Relaxed structures: Pt2S2SeTe

One point defect at a time was put into Pt2S2SeTe: Se vacancy; Te vacancy; Pt vacancy (next to 4 S and 2 Se). The perfect cell has 24 atoms. Its lattice was held, and the atoms relaxed.

A neutral Se vacancy in Pt2S2SeTe (P2/m), 24-atom cell, relaxed in r2SCAN+rVV10:
23
Lattice="0 -7.3887 0 6.3871 -3.6943 -0.1137 -0.1834 3.6943 10.8908" pbc="T T T"
Pt 3.213 -5.541 -0.024
Pt 3.211 -1.847 0.024
Pt 0.01 -3.692 0.055
Pt 0.01 -0.002 0.055
S 4.313 -7.373 1.072
S 4.313 -3.71 1.072
Te 1.097 -5.541 1.628
Te 1.03 -1.847 1.668
Se 5.263 -5.541 3.78
Se 5.231 -1.847 3.977
S 1.986 -3.723 4.297
S 1.986 0.029 4.297
Pt 6.262 -7.361 5.229
Pt 6.262 -3.721 5.229
Pt 3.101 -5.541 5.313
Pt 3.09 -1.847 5.358
S 4.2 -7.363 6.423
S 4.2 -3.72 6.423
Se 0.936 -1.847 6.736
Te 5.143 -5.541 9.244
Te 5.164 -1.847 9.207
S 1.915 -3.713 9.81
S 1.915 0.018 9.81

A neutral Se vacancy in Pt2S2SeTe (P2/m), 24-atom cell, relaxed in rVV10:
23
Lattice="0 -7.5459 0 6.5477 -3.7729 -0.1144 -0.193 3.7729 10.674" pbc="T T T"
Pt 3.315 -9.432 -0.033
Pt 0.039 -7.55 0.003
Pt 0.039 -3.769 0.003
S 4.448 -7.532 1.025
S 4.448 -3.787 1.025
Te 1.146 -5.659 1.616
Te 1.057 -1.886 1.67
Se 5.423 -5.659 3.626
Se 5.35 -1.886 3.895
S 1.996 -3.814 4.267
S 1.996 0.041 4.267
Pt 6.383 -7.526 5.184
Pt 6.383 -3.793 5.184
Pt 3.126 -5.659 5.295
Pt 3.139 -1.886 5.315
S 4.276 -7.513 6.366
S 4.276 -3.806 6.366
Se 0.902 -1.886 6.718
Te 5.317 -5.659 8.946
Te 5.319 -1.886 8.913
S 1.98 -3.794 9.535
S 1.98 0.021 9.535
Pt 3.126 -1.886 10.597

A neutral Te vacancy in Pt2S2SeTe (P2/m), 24-atom cell, relaxed in r2SCAN+rVV10:
23
Lattice="0 -7.3887 0 6.3871 -3.6943 -0.1137 -0.1834 3.6943 10.8908" pbc="T T T"
Pt 3.173 -1.847 -0.041
S 4.287 -7.386 1.039
S 4.287 -3.697 1.039
Te 1.033 -1.847 1.574
Se 5.242 -5.541 3.994
Se 5.271 -1.847 3.955
S 2.022 -3.726 4.267
S 2.022 0.032 4.267
Pt 3.123 -1.847 5.338
Pt 3.122 -5.541 5.41
Pt -0.07 -3.697 5.44
Pt -0.07 0.003 5.44
S 4.214 -7.421 6.478
S 4.214 -3.662 6.478
Se 0.968 -5.541 6.81
Se 1.026 -1.847 6.767
Te 5.115 -5.541 9.199
Te 5.132 -1.847 9.172
S 1.877 -3.669 9.803
S 1.877 -0.025 9.803
Pt 6.171 -3.685 10.75
Pt 2.993 -1.847 10.831
Pt 6.171 -0.009 10.75

A neutral Te vacancy in Pt2S2SeTe (P2/m), 24-atom cell, relaxed in rVV10:
23
Lattice="0 -7.5459 0 6.5477 -3.7729 -0.1144 -0.193 3.7729 10.674" pbc="T T T"
Pt 3.253 -5.659 -0.025
Pt 3.258 -1.886 -0.011
S 4.404 -7.542 1.069
S 4.404 -3.777 1.069
Te 1.051 -1.886 1.616
Se 5.39 -5.659 3.83
Se 5.402 -1.886 3.793
S 2.065 -3.807 4.14
S 2.065 0.034 4.14
Pt 3.197 -1.886 5.213
Pt 3.194 -5.659 5.281
Pt -0.076 -3.777 5.312
Pt -0.076 0.004 5.312
S 4.32 -7.577 6.351
S 4.32 -3.742 6.351
Se 0.964 -5.659 6.728
Se 1.04 -1.886 6.676
Te 5.268 -1.886 8.928
Te 5.248 -5.659 8.982
S 1.917 -3.741 9.615
S 1.917 -0.032 9.615
Pt 6.324 -3.768 10.557
Pt 6.324 -0.005 10.557

A neutral Pt vacancy (next to 4 S and 2 Se) in Pt2S2SeTe (P2/m), 24-atom cell, relaxed in r2SCAN+rVV10:
{"group": "C2/m", "cell": {"a": 12.776, "b": 7.389, "c": 12.435, "beta": 118.91}, "sites": [["Pt", "2d", 0, 0.5, 0.5], ["Pt", "4f", 0.25, 0.25, 0.5], ["Pt", "4g", 0, 0.2463, 0], ["Pt", "4i", 0.2478, 0.5, 0.9962], ["S", "8j", 0.0359, 0.2687, 0.3864], ["S", "8j", 0.2102, 0.2525, 0.0977], ["Se", "4i", 0.2289, 0.5, 0.6251], ["Se", "4i", 0.2344, 0, 0.6303], ["Te", "4i", 0.0024, 0.5, 0.1715], ["Te", "4i", 0.0108, 0, 0.8474]]}

A neutral Pt vacancy (next to 4 S and 2 Se) in Pt2S2SeTe (P2/m), 24-atom cell, relaxed in rVV10:
{"group": "C2/m", "cell": {"a": 13.097, "b": 7.546, "c": 12.324, "beta": 120.04}, "sites": [["Pt", "2d", 0, 0.5, 0.5], ["Pt", "4f", 0.25, 0.25, 0.5], ["Pt", "4g", 0, 0.2435, 0], ["Pt", "4i", 0.2481, 0.5, 0.9976], ["S", "8j", 0.0354, 0.269, 0.3854], ["S", "8j", 0.2112, 0.2506, 0.1002], ["Se", "4i", 0.2359, 0.5, 0.633], ["Se", "4i", 0.2362, 0, 0.635], ["Te", "4i", 0.0048, 0.5, 0.1716], ["Te", "4i", 0.0055, 0, 0.8379]]}
